Crystal record: MnBi2O4 (P4/ncc)

The starting structure is that of Bi2CuO4 (P4/ncc), with Cu replaced by Mn.

VASP relaxed the atoms and the lattice in PBE+U, with PBE PAW potentials (O, Mn_pv, Bi), a 520 eV cutoff, Gaussian smearing of 0.05 eV, U = 3.9 eV on Mn d and 3×3×4 k-points along the computed cell's own vectors. r2SCAN was run once at that geometry, with no U, from the same starting spins. The spins are collinear and spin–orbit coupling is left out, so no moment has an orbital part. An atom's moment is the part within a sphere round it, so the atoms' moments needn't add up to the cell's. In a test, such moments on V to Ni lay typically 0.2 to 0.4 μB from measured ordered moments. In a test, a search of spin orders like the one below ended with antiparallel spins for three in four known antiferromagnets, and with parallel ones for seven in eight ferromagnets.

Computing times, on virtual CPUs of a shared server
Method | k-points | Work | Runs | Total CPU time
PBE+U (VASP) | 3×3×4 | 1 cell of 28 atoms, relaxed | 9 | 3.1 h
r2SCAN (VASP) | 3×3×4 | 1 cell of 28 atoms, fixed geometry | 1 | 39 min
A total includes any relaxation, mostly from another method's geometry, and further runs for band edges, spin states, other properties or references, whose cells and meshes can differ.

A machine-learned potential finds that the relaxed structure, once disturbed, distorts and gains about 36 meV per atom or more. The PBE+U formation energy is against the pure elements, each relaxed by the same method but with no U on Mn. It includes the fitted corrections of Wang et al. (2021) that the Materials Project uses: −0.687 eV for each O and −1.668 eV for each Mn. In a test on known compounds, such values lay typically 0.05 eV per atom from measured enthalpies, and over 0.18 in one case of ten. It doesn't show whether the crystal is stable against other compounds.

The crystal is tetragonal (P4/ncc). Its 28-atom cell in extended XYZ format, in Å:
28
Lattice="8.873 0 0 0 8.873 0 0 0 5.9754" pbc="T T T"
O 5.379 7.048 5.437
O 2.612 7.931 5.437
O 6.261 0.942 5.437
O 3.494 1.825 5.437
O 7.931 2.612 3.526
O 0.942 6.261 3.526
O 7.048 5.379 3.526
O 1.825 3.494 3.526
O 7.931 6.261 0.538
O 1.825 5.379 0.538
O 7.048 3.494 0.538
O 0.942 2.612 0.538
O 5.379 1.825 2.45
O 3.494 7.048 2.45
O 6.261 7.931 2.45
O 2.612 0.942 2.45
Mn 0 4.436 0.21
Mn 4.436 0 2.778
Mn 4.436 0 5.765
Mn 0 4.436 3.198
Bi 5.987 5.987 1.494
Bi 1.551 7.322 1.494
Bi 7.322 1.551 1.494
Bi 2.886 2.886 1.494
Bi 7.322 7.322 4.482
Bi 2.886 5.987 4.482
Bi 5.987 2.886 4.482
Bi 1.551 1.551 4.482

Spin moments in μB, in the same order of atoms:
PBE+U: −0.01 −0.01 −0.01 −0.01 −0.01 −0.01 −0.01 −0.01 0.01 0.01 0.01 0.01 0.01 0.01 0.01 0.01 4.50 4.50 −4.50 −4.50 0.01 0.01 0.01 0.01 −0.01 −0.01 −0.01 −0.01
r2SCAN: −0.02 −0.02 −0.02 −0.02 −0.02 −0.02 −0.02 −0.02 0.02 0.02 0.02 0.02 0.02 0.02 0.02 0.02 4.36 4.36 −4.36 −4.36 0.01 0.01 0.01 0.01 −0.01 −0.01 −0.01 −0.01

Property | Method and value
Net spin moment of the 28-atom cell | PBE+U gives 0.00 μB, r2SCAN gives 0.00 μB
Formation energy | PBE+U gives −1.678 eV/atom
Volume | PBE+U gives 16.80 Å³ per atom

In PBE+U the state given has antiparallel spins that cancel, and a gap at the computed k-points. Its spins started with sizes of 5 μB on Mn. The crystal was first relaxed from a start with parallel spins, and two other patterns of signs were then tried at that geometry. The lower lay 68 meV per atom of Mn below the first state, so it was relaxed in its turn and is the one given. The first had parallel spins, with a net moment of 20.00 μB for this cell. An order that wasn't tried may lie lower. The relaxation kept the symmetry of the atoms and their starting spins. Any distortions of under 0.02 Å were then averaged out.